Computed properties of Hf2ZrSeTe5 (P3m1)

The starting structure is that of HfTe2 (P-3m1), with 1/3 of the Hf replaced by Zr and 1/6 of the Te replaced by Se in one ordered arrangement.

Method
The geometry is from r2SCAN+D3(BJ) (our DFT code, 500 eV cutoff) under symmetry constraints. Single-point runs followed with the hybrid M06-SX (VASP) and LDA (Quantum ESPRESSO). Values from rVV10 (our DFT code) follow a separate relaxation.

Computing times, on virtual CPUs of a shared AMD EPYC server
Method | k-points | One run
r2SCAN+D3(BJ) (our DFT code) | 10×10×2 | 2.4 min on 1 CPU
r2SCAN+D3(BJ) (VASP) | 10×10×2 | not given
rVV10 (our DFT code) | 10×10×2 | 86 s on 1 CPU
LDA (Quantum ESPRESSO) | 10×10×2 | not given
r2SCAN+D3(BJ)-ATM (our DFT code) | 10×10×2 | 74 s on 1 CPU
HSE06+D3(BJ) (our DFT code) | 10×10×2 | 2.2 min on 8 CPUs
M06-SX (VASP) | 10×10×2 | not given
One run is the wall time to compute the 9-atom cell from scratch, at fixed geometry with those k-points, plus any analysis of its bands, orbitals and charges, which differs between methods. M06-SX (VASP) takes its exact exchange from every second k-point along each axis.

M06-SX tends to make a metal's bands too wide and its moments too large, so a GGA is often nearer to measurement. M06-SX is a screened hybrid meta-GGA of the Minnesota family, meant for both molecules and solids. The density of states is a broadened average over interpolated bands, and can be 20% or more from the value at the Fermi level itself.

Structure
The crystal is trigonal (P3m1). Its primitive cell in extended XYZ format, in Å:
9
Lattice="3.9357 0 0 -1.9678 3.4084 0 0 0 20.0365" pbc="T T T"
Se 0 2.272 8.302
Zr 0 0 0.022
Te 0 2.272 1.812
Te 1.968 1.136 5.076
Te 1.968 1.136 11.505
Te 0 2.272 15.025
Te 1.968 1.136 18.266
Hf 0 0 6.872
Hf 0 0 13.267

Properties
Property | r2SCAN+D3(BJ) | rVV10 | M06-SX | LDA
Formation energy (eV/atom) | −1.099 | −0.867 | n/a | n/a
Density of states within 0.4 eV of E_F (states/eV per atom) | 0.21 | 0.29 | 0.12 | 0.29